Relaxed structures: SrCaNb2O6

In SrCaNb2O6, every Sr atom was replaced by Ba or Pb. Each began in the structure of SrCaNb2O6, and the atoms and the lattice relaxed within its symmetry.

SrCaNb2O6 (P4/mmm), unstable to distortion according to a learned potential, relaxed in PBEsol (our DFT code):
{"group": "P4/mmm", "cell": {"a": 4.003, "c": 7.984}, "sites": [["Ca", "1a", 0, 0, 0], ["Nb", "2h", 0.5, 0.5, 0.2479], ["O", "1c", 0.5, 0.5, 0], ["O", "1d", 0.5, 0.5, 0.5], ["O", "4i", 0, 0.5, 0.2463], ["Sr", "1b", 0, 0, 0.5]]}

BaCaNb2O6 (P4/mmm), unstable to distortion according to a learned potential, relaxed in PBEsol (our DFT code):
{"group": "P4/mmm", "cell": {"a": 4.031, "c": 8.032}, "sites": [["Ba", "1b", 0, 0, 0.5], ["Ca", "1a", 0, 0, 0], ["Nb", "2h", 0.5, 0.5, 0.2449], ["O", "1c", 0.5, 0.5, 0], ["O", "1d", 0.5, 0.5, 0.5], ["O", "4i", 0, 0.5, 0.2398]]}

PbCaNb2O6 (P4/mmm), unstable to distortion according to a learned potential, relaxed in PBEsol (our DFT code):
{"group": "P4/mmm", "cell": {"a": 4.009, "c": 8.022}, "sites": [["Ca", "1a", 0, 0, 0], ["Nb", "2h", 0.5, 0.5, 0.2455], ["O", "1c", 0.5, 0.5, 0], ["O", "1d", 0.5, 0.5, 0.5], ["O", "4i", 0, 0.5, 0.2397], ["Pb", "1b", 0, 0, 0.5]]}

PbCaNb2O6 (P4/mmm), unstable to distortion according to a learned potential, relaxed in PBE (SIESTA):
{"group": "P4/mmm", "cell": {"a": 4.057, "c": 8.119}, "sites": [["Ca", "1a", 0, 0, 0], ["Nb", "2h", 0.5, 0.5, 0.2449], ["O", "1c", 0.5, 0.5, 0], ["O", "1d", 0.5, 0.5, 0.5], ["O", "4i", 0, 0.5, 0.239], ["Pb", "1b", 0, 0, 0.5]]}

BaCaNb2O6 (P4/mmm), held on the lattice of SrCaNb2O6, relaxed in PBEsol (our DFT code):
{"group": "P4/mmm", "cell": {"a": 4.003, "c": 7.984}, "sites": [["Ba", "1b", 0, 0, 0.5], ["Ca", "1a", 0, 0, 0], ["Nb", "2h", 0.5, 0.5, 0.2451], ["O", "1c", 0.5, 0.5, 0], ["O", "1d", 0.5, 0.5, 0.5], ["O", "4i", 0, 0.5, 0.2396]]}

BaCaNb2O6 (P4/mmm), held on the lattice of SrCaNb2O6, relaxed in PBE (SIESTA):
{"group": "P4/mmm", "cell": {"a": 4.048, "c": 8.079}, "sites": [["Ba", "1b", 0, 0, 0.5], ["Ca", "1a", 0, 0, 0], ["Nb", "2h", 0.5, 0.5, 0.2444], ["O", "1c", 0.5, 0.5, 0], ["O", "1d", 0.5, 0.5, 0.5], ["O", "4i", 0, 0.5, 0.239]]}
